Relaxed structures: CaYAgCu

In CaYAgCu, one Ag atom in 8 was replaced by Zn or Pb. All runs used one cell of 32 atoms, in which the atoms and the lattice relaxed.

CaYAgCu (F-43m), relaxed in SG4 (VASP):
{"group": "F-43m", "cell": {"a": 7.07}, "sites": [["Ag", "4c", 0.25, 0.25, 0.25], ["Ca", "4a", 0, 0, 0], ["Cu", "4d", 0.25, 0.25, 0.75], ["Y", "4b", 0, 0, 0.5]]}

CaYAgCu (F-43m), relaxed in r2SCAN+rVV10+SOC (our DFT code):
{"group": "F-43m", "cell": {"a": 7.089}, "sites": [["Ag", "4c", 0.25, 0.25, 0.25], ["Ca", "4a", 0, 0, 0], ["Cu", "4d", 0.25, 0.25, 0.75], ["Y", "4b", 0, 0, 0.5]]}

CaYAgCu (F-43m), relaxed in HSE06 (our DFT code):
{"group": "F-43m", "cell": {"a": 7.21}, "sites": [["Ag", "4c", 0.25, 0.25, 0.25], ["Ca", "4a", 0, 0, 0], ["Cu", "4d", 0.25, 0.25, 0.75], ["Y", "4b", 0, 0, 0.5]]}

Zn substituting for Ag in CaYAgCu (F-43m), 1 in 8, relaxed in r2SCAN (our DFT code):
{"group": "F-43m", "cell": {"a": 14.242}, "sites": [["Ag", "4b", 0, 0, 0.5], ["Ag", "24g", 0.0001, 0.25, 0.25], ["Ca", "16e", 0.1247, 0.1247, 0.1247], ["Ca", "16e", 0.1253, 0.1253, 0.6253], ["Cu", "4c", 0.25, 0.25, 0.25], ["Cu", "4d", 0.25, 0.25, 0.75], ["Cu", "24f", 0, 0, 0.2485], ["Y", "16e", 0.1235, 0.1235, 0.8765], ["Y", "16e", 0.125, 0.125, 0.375], ["Zn", "4a", 0, 0, 0]]}

Zn substituting for Ag in CaYAgCu (F-43m), 1 in 8, relaxed in PBEsol (our DFT code):
{"group": "F-43m", "cell": {"a": 14.081}, "sites": [["Ag", "4b", 0, 0, 0.5], ["Ag", "24g", 0.0001, 0.25, 0.25], ["Ca", "16e", 0.1246, 0.1246, 0.1246], ["Ca", "16e", 0.1253, 0.1253, 0.6253], ["Cu", "4c", 0.25, 0.25, 0.25], ["Cu", "4d", 0.25, 0.25, 0.75], ["Cu", "24f", 0, 0, 0.2486], ["Y", "16e", 0.1236, 0.1236, 0.8764], ["Y", "16e", 0.1249, 0.1249, 0.3751], ["Zn", "4a", 0, 0, 0]]}

Zn substituting for Ag in CaYAgCu (F-43m), 1 in 8, relaxed in SG4 (VASP):
{"group": "F-43m", "cell": {"a": 14.126}, "sites": [["Ag", "4b", 0, 0, 0.5], ["Ag", "24g", 0.0001, 0.25, 0.25], ["Ca", "16e", 0.1246, 0.1246, 0.1246], ["Ca", "16e", 0.1252, 0.1252, 0.6252], ["Cu", "4c", 0.25, 0.25, 0.25], ["Cu", "4d", 0.25, 0.25, 0.75], ["Cu", "24f", 0, 0, 0.2486], ["Y", "16e", 0.1237, 0.1237, 0.8763], ["Y", "16e", 0.1249, 0.1249, 0.3751], ["Zn", "4a", 0, 0, 0]]}

Zn substituting for Ag in CaYAgCu (F-43m), 1 in 8, relaxed in r2SCAN+rVV10+SOC (our DFT code):
{"group": "F-43m", "cell": {"a": 14.165}, "sites": [["Ag", "4b", 0, 0, 0.5], ["Ag", "24g", 0, 0.25, 0.25], ["Ca", "16e", 0.1247, 0.1247, 0.1247], ["Ca", "16e", 0.1253, 0.1253, 0.6253], ["Cu", "4c", 0.25, 0.25, 0.25], ["Cu", "4d", 0.25, 0.25, 0.75], ["Cu", "24f", 0, 0, 0.2487], ["Y", "16e", 0.1236, 0.1236, 0.8764], ["Y", "16e", 0.125, 0.125, 0.375], ["Zn", "4a", 0, 0, 0]]}

Zn substituting for Ag in CaYAgCu (F-43m), 1 in 8, relaxed in HSE06 (our DFT code):
{"group": "F-43m", "cell": {"a": 14.411}, "sites": [["Ag", "4b", 0, 0, 0.5], ["Ag", "24g", 0.0002, 0.25, 0.25], ["Ca", "16e", 0.1246, 0.1246, 0.1246], ["Ca", "16e", 0.1254, 0.1254, 0.6254], ["Cu", "4c", 0.25, 0.25, 0.25], ["Cu", "4d", 0.25, 0.25, 0.75], ["Cu", "24f", 0, 0, 0.2482], ["Y", "16e", 0.1233, 0.1233, 0.8767], ["Y", "16e", 0.1249, 0.1249, 0.3751], ["Zn", "4a", 0, 0, 0]]}

Pb substituting for Ag in CaYAgCu (F-43m), 1 in 8, relaxed in r2SCAN (our DFT code):
{"group": "F-43m", "cell": {"a": 14.323}, "sites": [["Ag", "4b", 0, 0, 0.5], ["Ag", "24g", 0.0005, 0.25, 0.25], ["Ca", "16e", 0.1244, 0.1244, 0.6244], ["Ca", "16e", 0.1276, 0.1276, 0.1276], ["Cu", "4c", 0.25, 0.25, 0.25], ["Cu", "4d", 0.25, 0.25, 0.75], ["Cu", "24f", 0, 0, 0.2517], ["Pb", "4a", 0, 0, 0], ["Y", "16e", 0.1246, 0.1246, 0.3754], ["Y", "16e", 0.1279, 0.1279, 0.8721]]}

Pb substituting for Ag in CaYAgCu (F-43m), 1 in 8, relaxed in PBEsol (our DFT code):
{"group": "F-43m", "cell": {"a": 14.16}, "sites": [["Ag", "4b", 0, 0, 0.5], ["Ag", "24g", 0.0006, 0.25, 0.25], ["Ca", "16e", 0.1243, 0.1243, 0.6243], ["Ca", "16e", 0.1277, 0.1277, 0.1277], ["Cu", "4c", 0.25, 0.25, 0.25], ["Cu", "4d", 0.25, 0.25, 0.75], ["Cu", "24f", 0, 0, 0.2503], ["Pb", "4a", 0, 0, 0], ["Y", "16e", 0.1244, 0.1244, 0.3756], ["Y", "16e", 0.128, 0.128, 0.872]]}

Pb substituting for Ag in CaYAgCu (F-43m), 1 in 8, relaxed in SG4 (VASP):
{"group": "F-43m", "cell": {"a": 14.203}, "sites": [["Ag", "4b", 0, 0, 0.5], ["Ag", "24g", 0.0005, 0.25, 0.25], ["Ca", "16e", 0.1243, 0.1243, 0.6243], ["Ca", "16e", 0.1276, 0.1276, 0.1276], ["Cu", "4c", 0.25, 0.25, 0.25], ["Cu", "4d", 0.25, 0.25, 0.75], ["Cu", "24f", 0, 0, 0.2499], ["Pb", "4a", 0, 0, 0], ["Y", "16e", 0.1245, 0.1245, 0.3755], ["Y", "16e", 0.1279, 0.1279, 0.8721]]}

Pb substituting for Ag in CaYAgCu (F-43m), 1 in 8, relaxed in r2SCAN+rVV10+SOC (our DFT code):
{"group": "F-43m", "cell": {"a": 14.243}, "sites": [["Ag", "4b", 0, 0, 0.5], ["Ag", "24g", 0.0005, 0.25, 0.25], ["Ca", "16e", 0.1244, 0.1244, 0.6244], ["Ca", "16e", 0.1274, 0.1274, 0.1274], ["Cu", "4c", 0.25, 0.25, 0.25], ["Cu", "4d", 0.25, 0.25, 0.75], ["Cu", "24f", 0, 0, 0.2519], ["Pb", "4a", 0, 0, 0], ["Y", "16e", 0.1246, 0.1246, 0.3754], ["Y", "16e", 0.1278, 0.1278, 0.8722]]}

Pb substituting for Ag in CaYAgCu (F-43m), 1 in 8, relaxed in HSE06 (our DFT code):
{"group": "F-43m", "cell": {"a": 14.478}, "sites": [["Ag", "4b", 0, 0, 0.5], ["Ag", "24g", 0.0003, 0.25, 0.25], ["Ca", "16e", 0.1247, 0.1247, 0.6247], ["Ca", "16e", 0.1273, 0.1273, 0.1273], ["Cu", "4c", 0.25, 0.25, 0.25], ["Cu", "4d", 0.25, 0.25, 0.75], ["Cu", "24f", 0, 0, 0.2517], ["Pb", "4a", 0, 0, 0], ["Y", "16e", 0.125, 0.125, 0.375], ["Y", "16e", 0.1271, 0.1271, 0.8729]]}
